Relaxed structures: MgCd6SeTe6

One point defect at a time was put into MgCd6SeTe6: Cd vacancy (site 4 of 6); Te vacancy (site 5 of 6). The perfect cell has 42 atoms. Its lattice was held, and the atoms relaxed.

MgCd6SeTe6 (R3m), relaxed in r2SCAN+D3(BJ):
{"group": "R3m", "cell": {"a": 4.553, "c": 78.091}, "sites": [["Cd", "3a", 0, 0, 0.1428], ["Cd", "3a", 0, 0, 0.289], ["Cd", "3a", 0, 0, 0.4274], ["Cd", "3a", 0, 0, 0.5735], ["Cd", "3a", 0, 0, 0.7121], ["Cd", "3a", 0, 0, 0.8581], ["Mg", "3a", 0, 0, 0.9972], ["Se", "3a", 0, 0, 0.3229], ["Te", "3a", 0, 0, 0.0328], ["Te", "3a", 0, 0, 0.1789], ["Te", "3a", 0, 0, 0.4635], ["Te", "3a", 0, 0, 0.6096], ["Te", "3a", 0, 0, 0.7482], ["Te", "3a", 0, 0, 0.8942]]}

A neutral Cd vacancy (site 4 of 6) in MgCd6SeTe6 (R3m), 42-atom cell, relaxed in r2SCAN:
41
Lattice="-6.8691 3.9659 0 0 7.9317 0 2.2897 -1.322 -26.1934" pbc="T T T"
Mg -4.577 2.644 -25.955
Mg 0.003 2.642 -25.952
Mg -2.289 6.608 -25.955
Se -2.288 3.965 -25.328
Se -4.576 7.932 -25.328
Se 0.002 7.929 -25.328
Cd 0.002 0 -22.64
Cd -2.285 3.963 -22.641
Cd -4.579 7.93 -22.64
Te -2.285 1.322 -21.63
Te -4.579 5.288 -21.631
Te 0.003 5.284 -21.63
Cd -2.199 1.372 -18.756
Cd 0.002 5.185 -18.756
Cd -4.665 5.337 -18.757
Te -4.578 2.643 -17.834
Te -2.288 6.609 -17.834
Te 0.002 2.643 -17.59
Cd -4.581 2.646 -14.931
Cd -2.292 6.61 -14.931
Te -0.002 0.207 -14.174
Te -2.112 3.863 -14.173
Te -4.76 7.83 -14.174
Cd -2.298 3.97 -11.382
Cd -4.576 7.936 -11.383
Cd -0.002 7.927 -11.383
Te -2.292 1.323 -10.307
Te -4.582 5.289 -10.307
Te -0.002 5.289 -10.307
Cd -4.576 5.286 -7.472
Cd -0.002 5.296 -7.472
Cd -2.298 9.252 -7.472
Te -0.002 2.645 -6.46
Te -4.581 2.645 -6.444
Te -2.292 6.611 -6.444
Cd -4.58 2.644 -3.597
Cd -0.001 2.644 -3.61
Cd -2.29 6.61 -3.597
Te 0 0.003 -2.587
Te -2.288 3.965 -2.585
Te -4.582 7.931 -2.587

A neutral Cd vacancy (site 4 of 6) in MgCd6SeTe6 (R3m), 42-atom cell, relaxed in PBEsol:
41
Lattice="-6.8122 3.933 0 0 7.866 0 2.2707 -1.311 -25.8939" pbc="T T T"
Mg -4.54 2.623 -25.643
Mg 0.002 2.621 -25.637
Mg -2.271 6.554 -25.643
Se -2.271 3.933 -25.016
Se -4.538 7.867 -25.016
Se 0.001 7.862 -25.016
Cd -2.27 3.933 -22.347
Cd -4.538 7.867 -22.347
Cd 0.001 7.863 -22.347
Te -2.263 1.314 -21.344
Te -4.547 5.247 -21.346
Te 0.002 5.235 -21.344
Cd -2.172 1.367 -18.497
Cd 0.001 5.13 -18.497
Cd -4.638 5.3 -18.498
Te -4.54 2.621 -17.615
Te -2.27 6.554 -17.615
Te 0.002 2.621 -17.295
Cd -4.542 2.624 -14.737
Cd -2.273 6.555 -14.737
Te -0.002 0.25 -14.057
Te -2.055 3.808 -14.056
Te -4.759 7.743 -14.057
Cd -0.001 0 -11.288
Cd -2.273 3.934 -11.287
Cd -4.542 7.867 -11.288
Te -4.538 5.242 -10.226
Te -0.001 5.249 -10.226
Te -2.276 9.175 -10.226
Cd -4.536 5.241 -7.416
Cd -0.001 5.252 -7.416
Cd -2.279 9.174 -7.416
Te -4.542 2.623 -6.396
Te -0.002 2.623 -6.416
Te -2.272 6.555 -6.396
Cd -4.541 2.623 -3.574
Cd -0.002 2.623 -3.591
Cd -2.271 6.555 -3.574
Te -0.001 0.004 -2.575
Te -2.268 3.932 -2.57
Te -4.545 7.865 -2.575

A neutral Te vacancy (site 5 of 6) in MgCd6SeTe6 (R3m), 42-atom cell, relaxed in r2SCAN:
41
Lattice="-6.8691 3.9659 0 0 7.9317 0 2.2897 -1.322 -26.1934" pbc="T T T"
Mg 0.091 2.592 -25.884
Mg -2.219 6.578 -25.9
Mg -4.517 10.53 -25.9
Se -2.198 3.913 -25.282
Se -4.489 7.911 -25.184
Se 0.063 7.863 -25.184
Cd -2.088 3.85 -22.622
Cd 0.035 7.789 -22.476
Cd -4.438 7.973 -22.476
Te -4.455 5.216 -21.72
Te -2.118 1.312 -21.361
Te 0.094 5.144 -21.361
Cd -3.994 4.95 -18.992
Cd -1.754 1.799 -18.416
Cd -0.145 4.585 -18.416
Te -2.103 6.689 -17.89
Te -4.554 10.374 -17.89
Cd -0.301 2.818 -15.795
Cd -4.762 2.773 -15.066
Cd -2.493 6.704 -15.066
Te -0.196 0.269 -14.306
Te -4.911 7.967 -14.306
Te -2.396 4.027 -14.185
Cd -0.133 0.149 -11.432
Cd -4.775 7.972 -11.432
Cd -2.374 4.015 -11.327
Te -0.115 5.417 -10.36
Te -2.459 9.289 -10.36
Te -4.689 5.351 -10.349
Cd -4.641 5.323 -7.483
Cd -0.054 5.34 -7.492
Cd -2.361 9.274 -7.492
Te -0.065 2.681 -6.471
Te -4.631 2.68 -6.438
Te -2.347 6.636 -6.438
Cd -4.569 2.643 -3.573
Cd 0.007 2.64 -3.609
Cd -2.284 6.601 -3.573
Te 0.009 -0.001 -2.542
Te -2.266 3.952 -2.528
Te -4.575 7.924 -2.542

A neutral Te vacancy (site 5 of 6) in MgCd6SeTe6 (R3m), 42-atom cell, relaxed in PBEsol:
41
Lattice="-6.8122 3.933 0 0 7.866 0 2.2707 -1.311 -25.8939" pbc="T T T"
Mg 0.101 2.563 -25.571
Mg -2.197 6.521 -25.59
Mg -4.475 10.441 -25.59
Se -2.173 3.876 -24.988
Se -4.445 7.843 -24.873
Se 0.068 7.794 -24.873
Cd -2.057 3.809 -22.349
Cd 0.046 7.717 -22.188
Cd -4.39 7.901 -22.188
Te -4.402 5.164 -21.467
Te -2.09 1.298 -21.087
Te 0.102 5.094 -21.087
Cd -3.934 4.893 -18.768
Cd -1.735 1.794 -18.185
Cd -0.15 4.539 -18.185
Te -2.066 6.645 -17.685
Te -4.518 10.266 -17.685
Cd -0.31 2.801 -15.64
Cd -4.734 2.756 -14.895
Cd -2.483 6.655 -14.895
Te -0.205 0.283 -14.158
Te -4.889 7.902 -14.158
Te -2.38 3.996 -14.035
Cd -0.137 0.156 -11.312
Cd -4.745 7.907 -11.312
Cd -2.356 3.983 -11.206
Te -0.12 5.38 -10.255
Te -2.449 9.212 -10.255
Te -4.652 5.308 -10.244
Cd -4.605 5.281 -7.407
Cd -0.057 5.299 -7.416
Cd -2.347 9.199 -7.416
Te -4.596 2.66 -6.376
Te -0.068 2.661 -6.414
Te -2.331 6.583 -6.376
Cd 0.001 2.621 -3.58
Cd -4.535 2.624 -3.54
Cd -2.269 6.548 -3.54
Te 0.004 0.003 -2.528
Te -2.251 3.921 -2.511
Te -4.542 7.861 -2.528

A neutral Te vacancy (site 5 of 6) in MgCd6SeTe6 (R3m), 42-atom cell, relaxed in r2SCAN+D3(BJ):
41
Lattice="-6.8289 3.9427 0 0 7.8853 0 2.2763 -1.3142 -26.0302" pbc="T T T"
Mg 0.092 2.576 -25.711
Mg -2.209 6.54 -25.731
Mg -4.492 10.471 -25.731
Se -2.187 3.891 -25.126
Se 0.06 7.818 -25.026
Se -4.464 7.867 -25.026
Cd -2.077 3.828 -22.476
Cd 0.034 7.741 -22.33
Cd -4.411 7.928 -22.33
Te -4.432 5.187 -21.578
Te -2.106 1.305 -21.215
Te 0.093 5.114 -21.215
Cd -4.003 4.94 -18.857
Cd -1.733 1.784 -18.296
Cd -0.136 4.552 -18.296
Te -2.087 6.656 -17.781
Te -4.531 10.308 -17.781
Cd -0.288 2.795 -15.739
Cd -4.731 2.756 -14.969
Cd -2.476 6.662 -14.969
Te -0.192 0.278 -14.227
Te -4.889 7.913 -14.227
Te -2.364 3.994 -14.106
Cd -0.131 0.153 -11.371
Cd -4.751 7.923 -11.371
Cd -2.357 3.989 -11.264
Te -4.659 5.318 -10.288
Te -0.114 5.391 -10.301
Te -2.45 9.231 -10.301
Cd -0.053 5.31 -7.451
Cd -2.349 9.219 -7.451
Cd -4.613 5.292 -7.44
Te -4.604 2.664 -6.395
Te -0.066 2.667 -6.434
Te -2.333 6.598 -6.395
Cd 0.007 2.624 -3.589
Cd -4.54 2.628 -3.547
Cd -2.269 6.561 -3.547
Te 0.009 0.001 -2.52
Te -2.251 3.928 -2.503
Te -4.549 7.877 -2.52
